Relaxed structures: Zr12Ni4Si11Ge

A second Ge atom was put on Si sites at different distances from the first, in Ge-doped Zr3NiSi3. All runs used one cell of 28 atoms, in which the atoms and the lattice relaxed.

Zr12Ni4Si11Ge (P1), relaxed in r2SCAN:
28
Lattice="-4.9359 1.9284 0.0042 4.9351 5.7831 -0.0033 -0.4743 -1.9292 -12.1765" pbc="T T T"
Si 0.307 3.854 -11.25
Si 0.305 -0.002 -11.241
Zr -1.882 1.924 -11.2
Zr 3.052 3.856 -11.206
Zr -3.982 -0.003 -9.409
Zr 0.951 1.927 -9.41
Si -1.172 -0.003 -9.305
Si -1.173 3.856 -9.308
Zr -1.95 1.928 -7.569
Zr 2.987 3.853 -7.572
Ni 0.112 -0.006 -7.335
Ni 0.115 3.856 -7.342
Si 1.054 1.925 -6.622
Si 1.071 5.781 -6.622
Si -1.543 0.009 -5.562
Si -1.536 3.849 -5.567
Ni -0.601 5.786 -4.887
Ni -0.59 1.929 -4.828
Zr -3.46 1.946 -4.623
Zr 1.476 3.838 -4.628
Si 0.701 1.93 -2.862
Ge 0.729 5.781 -2.866
Zr -1.435 3.853 -2.761
Zr 3.533 5.788 -2.765
Zr -3.529 1.947 -0.948
Si -0.786 1.929 -0.921
Zr 1.405 3.837 -0.95
Si -0.808 5.783 -0.899

Zr12Ni4Si11Ge (P1), relaxed in PBEsol:
28
Lattice="-4.9044 1.9142 0.0002 4.904 5.7416 0.0005 -0.481 -1.9151 -12.1009" pbc="T T T"
Si 0.302 -0.002 -11.171
Si 0.304 3.827 -11.18
Zr -1.879 1.911 -11.136
Zr 3.024 3.829 -11.138
Zr -3.969 -0.003 -9.352
Si -1.185 -0.003 -9.252
Zr 0.933 1.913 -9.35
Si -1.185 3.828 -9.256
Zr -1.951 1.914 -7.526
Zr 2.954 3.825 -7.524
Ni 0.101 -0.005 -7.297
Ni 0.104 3.829 -7.303
Si 1.042 1.912 -6.577
Si 1.059 5.74 -6.578
Si -1.536 0.009 -5.531
Si -1.531 3.821 -5.536
Ni -0.585 1.915 -4.793
Ni -0.595 5.743 -4.846
Zr -3.435 1.93 -4.594
Zr 1.47 3.812 -4.594
Si 0.706 1.916 -2.84
Ge 0.733 5.74 -2.842
Zr -1.422 3.826 -2.747
Zr 3.513 5.745 -2.747
Zr -3.506 1.931 -0.942
Si -0.789 1.915 -0.916
Zr 1.395 3.811 -0.94
Si -0.81 5.741 -0.895

Zr6Ni2Si5Ge (P1), close pair, relaxed in r2SCAN:
28
Lattice="-4.94 1.9304 0.004 4.9401 5.7914 -0.0034 -0.4753 -1.9313 -12.2045" pbc="T T T"
Si 0.306 -0.001 -11.265
Si 0.331 3.859 -11.255
Zr -1.887 1.907 -11.208
Zr 3.058 3.882 -11.212
Zr -3.987 0 -9.425
Zr 0.954 1.927 -9.428
Si -1.172 -0.002 -9.317
Si -1.175 3.86 -9.329
Zr -1.95 1.932 -7.584
Zr 2.991 3.857 -7.586
Ni 0.115 -0.005 -7.353
Ni 0.119 3.861 -7.364
Si 1.055 1.929 -6.639
Si 1.07 5.789 -6.636
Si -1.54 0.009 -5.582
Si -1.531 3.854 -5.586
Ni -0.604 5.794 -4.894
Ni -0.59 1.931 -4.84
Zr -3.464 1.952 -4.642
Zr 1.479 3.84 -4.643
Si 0.708 1.932 -2.87
Ge 0.753 5.79 -2.896
Zr -1.435 3.84 -2.785
Zr 3.541 5.814 -2.79
Zr -3.528 1.952 -0.951
Zr 1.371 3.839 -0.956
Si -0.79 1.929 -0.923
Ge -0.85 5.793 -0.897

Zr6Ni2Si5Ge (P1), close pair, relaxed in PBEsol:
28
Lattice="-4.9087 1.9161 -0.0001 4.9089 5.7488 0.0006 -0.4824 -1.917 -12.1264" pbc="T T T"
Si 0.302 -0.002 -11.193
Si 0.325 3.832 -11.183
Zr -1.884 1.894 -11.142
Zr 3.029 3.853 -11.142
Zr -3.974 0 -9.366
Zr 0.935 1.913 -9.366
Si -1.184 -0.002 -9.262
Si -1.187 3.832 -9.274
Zr -1.952 1.918 -7.54
Zr 2.958 3.829 -7.537
Ni 0.103 -0.004 -7.312
Ni 0.107 3.833 -7.323
Si 1.043 1.916 -6.593
Si 1.057 5.746 -6.59
Si -1.526 3.826 -5.553
Si -1.535 0.008 -5.549
Ni -0.598 5.751 -4.853
Ni -0.585 1.917 -4.805
Zr -3.438 1.936 -4.611
Zr 1.473 3.813 -4.608
Ge 0.755 5.748 -2.87
Si 0.712 1.918 -2.848
Zr -1.422 3.813 -2.769
Zr 3.52 5.769 -2.77
Zr -3.507 1.935 -0.945
Si -0.791 1.915 -0.918
Zr 1.363 3.813 -0.945
Ge -0.848 5.75 -0.894

Zr6Ni2Si5Ge (P1), middle pair, relaxed in r2SCAN:
28
Lattice="-4.9384 1.9326 0.0016 4.9381 5.797 -0.0009 -0.481 -1.9335 -12.203" pbc="T T T"
Si 0.297 -0.001 -11.268
Si 0.302 3.862 -11.281
Zr -1.891 1.93 -11.228
Zr 3.047 3.865 -11.233
Zr -3.996 -0.004 -9.446
Zr 0.946 1.932 -9.437
Si -1.194 -0.004 -9.334
Si -1.184 3.865 -9.342
Zr -1.953 1.943 -7.594
Zr 2.989 3.852 -7.588
Ni 0.091 0.035 -7.396
Ni 0.09 3.824 -7.382
Si 1.059 1.928 -6.633
Ge 1.059 5.797 -6.625
Si -1.479 0.011 -5.572
Si -1.533 3.857 -5.579
Ni -0.585 1.943 -4.83
Ni -0.643 5.792 -4.833
Zr -3.455 1.957 -4.625
Zr 1.476 3.839 -4.626
Si 0.701 1.935 -2.861
Ge 0.74 5.794 -2.864
Zr -1.436 3.863 -2.762
Zr 3.539 5.801 -2.767
Zr -3.532 1.953 -0.952
Zr 1.404 3.844 -0.95
Si -0.789 1.934 -0.922
Si -0.81 5.797 -0.901

Zr6Ni2Si5Ge (P1), middle pair, relaxed in PBEsol:
28
Lattice="-4.9064 1.9186 -0.0023 4.9063 5.7555 0.003 -0.4874 -1.9196 -12.1253" pbc="T T T"
Si 0.293 -0.001 -11.196
Zr -1.888 1.916 -11.162
Si 0.298 3.835 -11.208
Zr 3.018 3.838 -11.162
Zr -3.982 -0.005 -9.387
Zr 0.928 1.919 -9.376
Si -1.205 -0.004 -9.28
Si -1.196 3.838 -9.287
Zr -1.954 1.928 -7.549
Zr 2.956 3.825 -7.539
Ni 0.083 0.034 -7.355
Ni 0.081 3.799 -7.341
Si 1.048 1.915 -6.587
Ge 1.047 5.755 -6.579
Si -1.475 0.01 -5.54
Si -1.527 3.83 -5.547
Ni -0.581 1.929 -4.795
Ni -0.634 5.749 -4.795
Zr -3.43 1.94 -4.595
Zr 1.471 3.815 -4.592
Si 0.706 1.921 -2.84
Ge 0.743 5.753 -2.84
Zr -1.423 3.835 -2.747
Zr 3.517 5.759 -2.748
Zr -3.51 1.937 -0.945
Si -0.791 1.92 -0.917
Zr 1.394 3.818 -0.94
Si -0.812 5.755 -0.897

Zr6Ni2Si5Ge (P1), far pair, relaxed in r2SCAN:
28
Lattice="-4.9406 1.9311 0.0037 4.9392 5.7897 -0.0026 -0.4761 -1.9318 -12.2049" pbc="T T T"
Si 0.307 3.858 -11.274
Si 0.328 -0.002 -11.246
Zr -1.882 1.946 -11.207
Zr 3.051 3.84 -11.213
Zr -3.985 -0.006 -9.428
Zr 0.951 1.932 -9.426
Si -1.175 -0.004 -9.326
Si -1.174 3.861 -9.32
Zr -1.951 1.929 -7.583
Zr 2.99 3.859 -7.586
Ni 0.114 -0.007 -7.358
Ni 0.117 3.86 -7.359
Si 1.051 1.926 -6.636
Si 1.071 5.789 -6.638
Si -1.539 0.009 -5.582
Si -1.535 3.853 -5.587
Ni -0.603 5.792 -4.899
Ni -0.595 1.932 -4.835
Zr -3.463 1.945 -4.639
Zr 1.475 3.845 -4.646
Si 0.723 1.933 -2.892
Ge 0.737 5.787 -2.874
Zr -1.436 3.879 -2.787
Zr 3.536 5.773 -2.789
Zr -3.566 1.946 -0.953
Zr 1.41 3.845 -0.952
Ge -0.83 1.935 -0.92
Si -0.811 5.789 -0.9

Zr6Ni2Si5Ge (P1), far pair, relaxed in PBEsol:
28
Lattice="-4.9092 1.9167 -0.0004 4.9081 5.7473 0.0013 -0.4829 -1.9174 -12.1269" pbc="T T T"
Si 0.323 -0.001 -11.175
Si 0.304 3.83 -11.201
Zr -1.88 1.93 -11.141
Zr 3.023 3.815 -11.143
Zr -3.972 -0.006 -9.369
Zr 0.932 1.918 -9.363
Si -1.188 -0.004 -9.271
Si -1.185 3.833 -9.266
Zr -1.952 1.915 -7.539
Zr 2.957 3.83 -7.537
Ni 0.102 -0.006 -7.317
Ni 0.105 3.833 -7.318
Si 1.039 1.913 -6.589
Si 1.059 5.747 -6.593
Si -1.531 3.824 -5.554
Si -1.533 0.009 -5.549
Ni -0.597 5.749 -4.858
Ni -0.59 1.917 -4.799
Zr -3.437 1.929 -4.608
Zr 1.469 3.819 -4.611
Si 0.726 1.918 -2.868
Ge 0.74 5.744 -2.851
Zr -1.423 3.851 -2.771
Zr 3.516 5.731 -2.769
Zr -3.542 1.931 -0.947
Ge -0.83 1.92 -0.915
Zr 1.4 3.817 -0.943
Si -0.812 5.747 -0.896
